Relaxed structures: TaNbC2

Films of TaNbC2 with (11-20) faces were cut to different thicknesses. Each has the bulk's composition, and bare surfaces. Indices refer to the conventional cell of the ordered crystal (R-3m). On the cubic axes of the simpler crystal in which Nb and Ta aren't told apart, (11-20) is of the type {110}. The in-plane lattice was held at the bulk's, and all atoms relaxed.

The (11-20) surface of TaNbC2 (R-3m), 4.7 Å film, relaxed in PBE (Quantum ESPRESSO):
12
Lattice="5.492 0.0001 0 -1.8273 5.1736 0 0 0 16.1649" pbc="T T F"
C 0.89 1.299 6.491
C 2.774 3.875 6.491
Nb 2.746 0 6.663
Ta -0.914 2.587 6.672
Ta 0 0 8.082
C 3.664 1.288 8.082
Nb 1.832 2.587 8.082
C 0.001 3.885 8.082
Nb 2.746 0 9.501
Ta -0.914 2.587 9.493
C 0.89 1.299 9.674
C 2.774 3.875 9.674
